Relaxed structures: Ba5SrMg4

In Ba5SrMg4, one Ba atom in 20 (4-fold site) was replaced by Ca or Y. All runs used one cell of 40 atoms, in which the atoms and the lattice relaxed.

Ba5SrMg4 (P4/mmm), relaxed in r2SCAN:
{"group": "P4/mmm", "cell": {"a": 4.389, "c": 23.927}, "sites": [["Ba", "1a", 0, 0, 0], ["Ba", "2g", 0, 0, 0.1828], ["Ba", "2g", 0, 0, 0.3627], ["Mg", "2h", 0.5, 0.5, 0.0907], ["Mg", "2h", 0.5, 0.5, 0.2737], ["Sr", "1d", 0.5, 0.5, 0.5]]}

Ba5SrMg4 (P4/mmm), relaxed in PBEsol:
{"group": "P4/mmm", "cell": {"a": 4.288, "c": 23.226}, "sites": [["Ba", "1a", 0, 0, 0], ["Ba", "2g", 0, 0, 0.1845], ["Ba", "2g", 0, 0, 0.3667], ["Mg", "2h", 0.5, 0.5, 0.0917], ["Mg", "2h", 0.5, 0.5, 0.2768], ["Sr", "1d", 0.5, 0.5, 0.5]]}

Ba5SrMg4 (P4/mmm), relaxed in r2SCAN+D3(BJ):
{"group": "P4/mmm", "cell": {"a": 4.353, "c": 23.717}, "sites": [["Ba", "1a", 0, 0, 0], ["Ba", "2g", 0, 0, 0.1829], ["Ba", "2g", 0, 0, 0.3633], ["Mg", "2h", 0.5, 0.5, 0.0908], ["Mg", "2h", 0.5, 0.5, 0.2739], ["Sr", "1d", 0.5, 0.5, 0.5]]}

Ba5SrMg4 (P4/mmm), relaxed in HSE03:
{"group": "P4/mmm", "cell": {"a": 4.395, "c": 23.924}, "sites": [["Ba", "1a", 0, 0, 0], ["Ba", "2g", 0, 0, 0.1829], ["Ba", "2g", 0, 0, 0.3631], ["Mg", "2h", 0.5, 0.5, 0.0908], ["Mg", "2h", 0.5, 0.5, 0.2739], ["Sr", "1d", 0.5, 0.5, 0.5]]}

Ba5SrMg4 (P4/mmm), relaxed in HSE06:
{"group": "P4/mmm", "cell": {"a": 4.396, "c": 23.956}, "sites": [["Ba", "1a", 0, 0, 0], ["Ba", "2g", 0, 0, 0.1828], ["Ba", "2g", 0, 0, 0.3627], ["Mg", "2h", 0.5, 0.5, 0.0907], ["Mg", "2h", 0.5, 0.5, 0.2737], ["Sr", "1d", 0.5, 0.5, 0.5]]}

Ca substituting for Ba (4-fold site) in Ba5SrMg4 (P4/mmm), 1 in 20, relaxed in r2SCAN:
{"group": "I4mm", "cell": {"a": 8.735, "c": 47.583}, "sites": [["Ba", "2a", 0, 0, 0.0008], ["Ba", "2a", 0, 0, 0.0903], ["Ba", "2a", 0, 0, 0.3181], ["Ba", "2a", 0, 0, 0.4079], ["Ba", "2a", 0, 0, 0.4996], ["Ba", "2a", 0, 0, 0.5954], ["Ba", "2a", 0, 0, 0.6811], ["Ba", "2a", 0, 0, 0.8165], ["Ba", "2a", 0, 0, 0.908], ["Ba", "4b", 0, 0.5, 0.0004], ["Ba", "4b", 0, 0.5, 0.0926], ["Ba", "4b", 0, 0.5, 0.1824], ["Ba", "4b", 0, 0.5, 0.317], ["Ba", "4b", 0, 0.5, 0.408], ["Ca", "2a", 0, 0, 0.1815], ["Mg", "8c", 0.2338, 0.2338, 0.1396], ["Mg", "8c", 0.2442, 0.2442, 0.5461], ["Mg", "8c", 0.2482, 0.2482, 0.8621], ["Mg", "8c", 0.2493, 0.2493, 0.9544], ["Sr", "8c", 0.2464, 0.2464, 0.2479]]}

Ca substituting for Ba (4-fold site) in Ba5SrMg4 (P4/mmm), 1 in 20, relaxed in PBEsol:
{"group": "I4mm", "cell": {"a": 8.533, "c": 46.321}, "sites": [["Ba", "2a", 0, 0, 0.0009], ["Ba", "2a", 0, 0, 0.0914], ["Ba", "2a", 0, 0, 0.3162], ["Ba", "2a", 0, 0, 0.4073], ["Ba", "2a", 0, 0, 0.4995], ["Ba", "2a", 0, 0, 0.5959], ["Ba", "2a", 0, 0, 0.6832], ["Ba", "2a", 0, 0, 0.8149], ["Ba", "2a", 0, 0, 0.9072], ["Ba", "4b", 0, 0.5, 0.0004], ["Ba", "4b", 0, 0.5, 0.0933], ["Ba", "4b", 0, 0.5, 0.1839], ["Ba", "4b", 0, 0.5, 0.3153], ["Ba", "4b", 0, 0.5, 0.4073], ["Ca", "2a", 0, 0, 0.1828], ["Mg", "8c", 0.2379, 0.2379, 0.1406], ["Mg", "8c", 0.2447, 0.2447, 0.5466], ["Mg", "8c", 0.2488, 0.2488, 0.954], ["Mg", "8c", 0.2489, 0.2489, 0.8608], ["Sr", "8c", 0.2467, 0.2467, 0.2481]]}

Ca substituting for Ba (4-fold site) in Ba5SrMg4 (P4/mmm), 1 in 20, relaxed in HSE03:
{"group": "I4mm", "cell": {"a": 8.753, "c": 47.602}, "sites": [["Ba", "2a", 0, 0, 0.0006], ["Ba", "2a", 0, 0, 0.091], ["Ba", "2a", 0, 0, 0.318], ["Ba", "2a", 0, 0, 0.408], ["Ba", "2a", 0, 0, 0.4999], ["Ba", "2a", 0, 0, 0.5947], ["Ba", "2a", 0, 0, 0.6816], ["Ba", "2a", 0, 0, 0.8166], ["Ba", "2a", 0, 0, 0.9079], ["Ba", "4b", 0, 0.5, 0.0003], ["Ba", "4b", 0, 0.5, 0.0925], ["Ba", "4b", 0, 0.5, 0.1824], ["Ba", "4b", 0, 0.5, 0.317], ["Ba", "4b", 0, 0.5, 0.408], ["Ca", "2a", 0, 0, 0.1812], ["Mg", "8c", 0.2377, 0.2377, 0.1394], ["Mg", "8c", 0.2465, 0.2465, 0.5461], ["Mg", "8c", 0.2489, 0.2489, 0.8621], ["Mg", "8c", 0.2497, 0.2497, 0.9544], ["Sr", "8c", 0.2466, 0.2466, 0.2481]]}

Ca substituting for Ba (4-fold site) in Ba5SrMg4 (P4/mmm), 1 in 20, relaxed in HSE06:
{"group": "I4mm", "cell": {"a": 8.758, "c": 47.651}, "sites": [["Ba", "2a", 0, 0, 0.0005], ["Ba", "2a", 0, 0, 0.0909], ["Ba", "2a", 0, 0, 0.3182], ["Ba", "2a", 0, 0, 0.408], ["Ba", "2a", 0, 0, 0.5], ["Ba", "2a", 0, 0, 0.5946], ["Ba", "2a", 0, 0, 0.6813], ["Ba", "2a", 0, 0, 0.8168], ["Ba", "2a", 0, 0, 0.908], ["Ba", "4b", 0, 0.5, 0.0003], ["Ba", "4b", 0, 0.5, 0.0924], ["Ba", "4b", 0, 0.5, 0.1822], ["Ba", "4b", 0, 0.5, 0.3172], ["Ba", "4b", 0, 0.5, 0.4081], ["Ca", "2a", 0, 0, 0.181], ["Mg", "8c", 0.2377, 0.2377, 0.1392], ["Mg", "8c", 0.2467, 0.2467, 0.546], ["Mg", "8c", 0.2489, 0.2489, 0.8622], ["Mg", "8c", 0.2497, 0.2497, 0.9545], ["Sr", "8c", 0.2467, 0.2467, 0.2481]]}

Y substituting for Ba (4-fold site) in Ba5SrMg4 (P4/mmm), 1 in 20, relaxed in r2SCAN:
{"group": "I4mm", "cell": {"a": 8.723, "c": 47.301}, "sites": [["Ba", "2a", 0, 0, 0.0008], ["Ba", "2a", 0, 0, 0.0904], ["Ba", "2a", 0, 0, 0.3174], ["Ba", "2a", 0, 0, 0.4071], ["Ba", "2a", 0, 0, 0.4999], ["Ba", "2a", 0, 0, 0.596], ["Ba", "2a", 0, 0, 0.6809], ["Ba", "2a", 0, 0, 0.8147], ["Ba", "2a", 0, 0, 0.9077], ["Ba", "4b", 0, 0.5, 0.0007], ["Ba", "4b", 0, 0.5, 0.0937], ["Ba", "4b", 0, 0.5, 0.1833], ["Ba", "4b", 0, 0.5, 0.3162], ["Ba", "4b", 0, 0.5, 0.4075], ["Mg", "8c", 0.2231, 0.2231, 0.1417], ["Mg", "8c", 0.2438, 0.2438, 0.5465], ["Mg", "8c", 0.2472, 0.2472, 0.8611], ["Mg", "8c", 0.2495, 0.2495, 0.9543], ["Sr", "8c", 0.2431, 0.2431, 0.2466], ["Y", "2a", 0, 0, 0.1816]]}

Y substituting for Ba (4-fold site) in Ba5SrMg4 (P4/mmm), 1 in 20, relaxed in PBEsol:
{"group": "I4mm", "cell": {"a": 8.534, "c": 45.844}, "sites": [["Ba", "2a", 0, 0, 0.0008], ["Ba", "2a", 0, 0, 0.0921], ["Ba", "2a", 0, 0, 0.3154], ["Ba", "2a", 0, 0, 0.4061], ["Ba", "2a", 0, 0, 0.5], ["Ba", "2a", 0, 0, 0.5969], ["Ba", "2a", 0, 0, 0.6835], ["Ba", "2a", 0, 0, 0.8122], ["Ba", "2a", 0, 0, 0.9069], ["Ba", "4b", 0, 0.5, 0.0007], ["Ba", "4b", 0, 0.5, 0.0947], ["Ba", "4b", 0, 0.5, 0.1852], ["Ba", "4b", 0, 0.5, 0.314], ["Ba", "4b", 0, 0.5, 0.4066], ["Mg", "8c", 0.2281, 0.2281, 0.143], ["Mg", "8c", 0.2453, 0.2453, 0.5472], ["Mg", "8c", 0.2467, 0.2467, 0.8595], ["Mg", "8c", 0.2497, 0.2497, 0.9538], ["Sr", "8c", 0.2423, 0.2423, 0.2466], ["Y", "2a", 0, 0, 0.1832]]}

Y substituting for Ba (4-fold site) in Ba5SrMg4 (P4/mmm), 1 in 20, relaxed in r2SCAN+D3(BJ):
{"group": "I4mm", "cell": {"a": 8.651, "c": 46.895}, "sites": [["Ba", "2a", 0, 0, 0.0009], ["Ba", "2a", 0, 0, 0.0903], ["Ba", "2a", 0, 0, 0.3172], ["Ba", "2a", 0, 0, 0.4069], ["Ba", "2a", 0, 0, 0.4997], ["Ba", "2a", 0, 0, 0.5964], ["Ba", "2a", 0, 0, 0.6811], ["Ba", "2a", 0, 0, 0.8141], ["Ba", "2a", 0, 0, 0.9077], ["Ba", "4b", 0, 0.5, 0.0007], ["Ba", "4b", 0, 0.5, 0.0938], ["Ba", "4b", 0, 0.5, 0.1836], ["Ba", "4b", 0, 0.5, 0.3158], ["Ba", "4b", 0, 0.5, 0.4074], ["Mg", "8c", 0.2235, 0.2235, 0.1417], ["Mg", "8c", 0.2432, 0.2432, 0.5466], ["Mg", "8c", 0.2465, 0.2465, 0.8609], ["Mg", "8c", 0.2494, 0.2494, 0.9543], ["Sr", "8c", 0.2431, 0.2431, 0.2467], ["Y", "2a", 0, 0, 0.1819]]}

Y substituting for Ba (4-fold site) in Ba5SrMg4 (P4/mmm), 1 in 20, relaxed in HSE03:
{"group": "I4mm", "cell": {"a": 8.735, "c": 47.356}, "sites": [["Ba", "2a", 0, 0, 0.0005], ["Ba", "2a", 0, 0, 0.0913], ["Ba", "2a", 0, 0, 0.3173], ["Ba", "2a", 0, 0, 0.4073], ["Ba", "2a", 0, 0, 0.5003], ["Ba", "2a", 0, 0, 0.5954], ["Ba", "2a", 0, 0, 0.6814], ["Ba", "2a", 0, 0, 0.815], ["Ba", "2a", 0, 0, 0.9077], ["Ba", "4b", 0, 0.5, 0.0006], ["Ba", "4b", 0, 0.5, 0.0935], ["Ba", "4b", 0, 0.5, 0.1831], ["Ba", "4b", 0, 0.5, 0.3162], ["Ba", "4b", 0, 0.5, 0.4076], ["Mg", "8c", 0.2262, 0.2262, 0.1414], ["Mg", "8c", 0.2459, 0.2459, 0.5465], ["Mg", "8c", 0.2482, 0.2482, 0.8612], ["Mg", "8c", 0.2499, 0.2499, 0.9543], ["Sr", "8c", 0.2432, 0.2432, 0.2467], ["Y", "2a", 0, 0, 0.1808]]}

Y substituting for Ba (4-fold site) in Ba5SrMg4 (P4/mmm), 1 in 20, relaxed in HSE06:
{"group": "I4mm", "cell": {"a": 8.739, "c": 47.421}, "sites": [["Ba", "2a", 0, 0, 0.0005], ["Ba", "2a", 0, 0, 0.0913], ["Ba", "2a", 0, 0, 0.3176], ["Ba", "2a", 0, 0, 0.4074], ["Ba", "2a", 0, 0, 0.5003], ["Ba", "2a", 0, 0, 0.5953], ["Ba", "2a", 0, 0, 0.6811], ["Ba", "2a", 0, 0, 0.8153], ["Ba", "2a", 0, 0, 0.9077], ["Ba", "4b", 0, 0.5, 0.0007], ["Ba", "4b", 0, 0.5, 0.0935], ["Ba", "4b", 0, 0.5, 0.1827], ["Ba", "4b", 0, 0.5, 0.3165], ["Ba", "4b", 0, 0.5, 0.4077], ["Mg", "8c", 0.2257, 0.2257, 0.1412], ["Mg", "8c", 0.246, 0.246, 0.5465], ["Mg", "8c", 0.2485, 0.2485, 0.8614], ["Mg", "8c", 0.2499, 0.2499, 0.9544], ["Sr", "8c", 0.2434, 0.2434, 0.2467], ["Y", "2a", 0, 0, 0.1804]]}
